Relaxed structures: Zn6Se5Te

The amount of Cl in Zn6Se5Te was varied, by putting it in place of one Se atom (site 1 of 5) in cells of 48 and 12 atoms. In each cell the atoms and the lattice relaxed.

Cl substituting for Se (site 1 of 5) in Zn6Se5Te (P3m1), 5% Cl, relaxed in r2SCAN (VASP):
{"group": "P3m1", "cell": {"a": 8.15, "c": 19.945}, "sites": [["Cl", "1a", 0, 0, 0.1212], ["Se", "1a", 0, 0, 0.796], ["Se", "1c", "2/3", "1/3", 0.2863], ["Se", "1c", "2/3", "1/3", 0.6327], ["Se", "1c", "2/3", "1/3", 0.9581], ["Se", "3d", 0.0002, 0.5001, 0.7956], ["Se", "3d", 0.1665, 0.3331, 0.2849], ["Se", "3d", 0.1666, 0.3332, 0.6326], ["Se", "3d", 0.1677, 0.3355, 0.9591], ["Se", "3d", 0.5016, 0.0033, 0.1209], ["Te", "1a", 0, 0, 0.4573], ["Te", "3d", 0.0001, 0.5, 0.4577], ["Zn", "1a", 0, 0, 0.3249], ["Zn", "1a", 0, 0, 0.6721], ["Zn", "1a", 0, 0, 0.9884], ["Zn", "1c", "2/3", "1/3", 0.1642], ["Zn", "1c", "2/3", "1/3", 0.51], ["Zn", "1c", "2/3", "1/3", 0.8339], ["Zn", "3d", 0.0001, 0.5001, 0.6719], ["Zn", "3d", 0.0002, 0.5001, 0.3254], ["Zn", "3d", 0.1666, 0.3332, 0.5099], ["Zn", "3d", 0.167, 0.334, 0.8341], ["Zn", "3d", 0.1756, 0.3512, 0.163], ["Zn", "3d", 0.5009, 0.0018, 0.9966]]}

Cl substituting for Se (site 1 of 5) in Zn6Se5Te (P3m1), 5% Cl, relaxed in PBEsol (GPAW):
{"group": "P3m1", "cell": {"a": 8.098, "c": 19.781}, "sites": [["Cl", "1a", 0, 0, 0.1213], ["Se", "1a", 0, 0, 0.796], ["Se", "1c", "2/3", "1/3", 0.287], ["Se", "1c", "2/3", "1/3", 0.6326], ["Se", "1c", "2/3", "1/3", 0.9578], ["Se", "3d", 0.0005, 0.5003, 0.7957], ["Se", "3d", 0.1664, 0.3327, 0.2852], ["Se", "3d", 0.1666, 0.3332, 0.6325], ["Se", "3d", 0.1677, 0.3355, 0.9593], ["Se", "3d", 0.5019, 0.0038, 0.1209], ["Te", "1a", 0, 0, 0.4572], ["Te", "3d", 0.0001, 0.5, 0.4575], ["Zn", "1a", 0, 0, 0.3251], ["Zn", "1a", 0, 0, 0.6719], ["Zn", "1a", 0, 0, 0.9891], ["Zn", "1c", "2/3", "1/3", 0.1645], ["Zn", "1c", "2/3", "1/3", 0.5098], ["Zn", "1c", "2/3", "1/3", 0.8334], ["Zn", "3d", 0.0001, 0.5001, 0.6717], ["Zn", "3d", 0.0004, 0.5002, 0.3254], ["Zn", "3d", 0.1666, 0.3333, 0.5097], ["Zn", "3d", 0.1668, 0.3336, 0.834], ["Zn", "3d", 0.1754, 0.3509, 0.163], ["Zn", "3d", 0.5011, 0.0022, 0.9965]]}

Cl substituting for Se (site 1 of 5) in Zn6Se5Te (P3m1), 20% Cl, spin-polarized, relaxed in r2SCAN (VASP):
12
Lattice="4.0628 0 0 -2.0314 3.5185 0 0 0 20.5983" pbc="T T T"
Cl 0 2.346 2.074
Zn 2.031 1.173 3.528
Se 2.031 1.173 6.097
Zn 0 2.346 6.909
Te 0 2.346 9.572
Zn 2.031 1.173 10.611
Se 2.031 1.173 13.071
Zn 0 2.346 13.849
Se 0 2.346 16.326
Zn 2.031 1.173 17.101
Se 2.031 1.173 19.582
Zn 0 2.346 20.319

Cl substituting for Se (site 1 of 5) in Zn6Se5Te (P3m1), 20% Cl, spin-polarized, relaxed in PBEsol (GPAW):
12
Lattice="4.0473 0 0 -2.0237 3.5051 0 0 0 20.2294" pbc="T T T"
Cl 0 2.337 2.149
Zn 2.024 1.168 3.406
Se 2.024 1.168 5.925
Zn 0 2.337 6.731
Te 0 2.337 9.361
Zn 2.024 1.168 10.386
Se 2.024 1.168 12.828
Zn 0 2.337 13.591
Se 0 2.337 16.057
Zn 2.024 1.168 16.82
Se 2.024 1.168 19.291
Zn 0 2.337 20.003
